Crystal record: BeAg2GeS4 (I-4)

The starting structure is a calculated one, made by putting other elements into a structure from the Materials Project or the Crystallography Open Database and relaxing it with the learned potential PET-OMat.

We optimised the atoms and lattice with plane-wave r2SCAN in our DFT code, keeping the symmetry. We then ran the hybrid HSE06 (VASP) and the hybrid r2SCAN0+SOC (our DFT code) on the result. For comparison we relaxed it with PBEsol (our DFT code).

Computing times, on virtual CPUs of a shared AMD EPYC server
Method | k-points | One run
r2SCAN (our DFT code) | 6×6×6 | 50 s on 1 CPU
PBEsol (our DFT code) | 6×6×6 | 29 s on 1 CPU
r2SCAN+D3(BJ)-ATM (our DFT code) | 6×6×6 | 34 s on 1 CPU
mBEEF (VASP) | 6×6×6 | not given
r2SCAN0+SOC (our DFT code) | 4×4×4 | 3.6 min on 6 CPUs
HSE06 (VASP) | 4×4×4 | not given
One run is the wall time to compute the 8-atom cell from scratch, at fixed geometry with those k-points, plus any analysis of its bands, orbitals and charges, which differs between methods.

The formation energy's elemental references include the S8 molecule. r2SCAN0 is a global hybrid on r2SCAN. r2SCAN0 typically makes a semiconductor's gap 0.7 eV too wide.

The crystal is tetragonal, I-4 (No. 82), with a = 5.667 Å, c = 9.842 Å. Its sites are Be 2b (0, 0, 1/2); S 8g (0.194, 0.243, 0.381); Ge 2c (0, 1/2, 1/4); Ag 2a (0, 0, 0), 2d (1/2, 0, 1/4). Be has 4 S at 2.12 Å; Ag has 4 S at 2.55 to 2.56 Å; Ge has 4 S at 2.23 Å.

At 0 K, r2SCAN finds no imaginary vibration at the zone centre.

Property | Method and value
Band gap (eV) | r2SCAN gives 1.96, HSE06 gives 2.70, PBEsol gives 1.34, r2SCAN0+SOC gives 3.63
Formation energy (eV/atom) | r2SCAN gives −0.554, PBEsol gives −0.462
Volume per atom (Å³) | r2SCAN gives 19.76, PBEsol gives 19.20
Mean static permittivity | r2SCAN gives 9.1, PBEsol gives 10.2
Bulk modulus (GPa) | PBEsol gives 76
Harmonic-mean electron mass (m_e) | r2SCAN gives 0.239, PBEsol gives 0.197
Harmonic-mean hole mass (m_e) | PBEsol gives 0.50
Long-wavelength refractive index | r2SCAN gives 2.54, PBEsol gives 2.80

In r2SCAN the gap is direct; the valence edge is mainly S p and Ag d.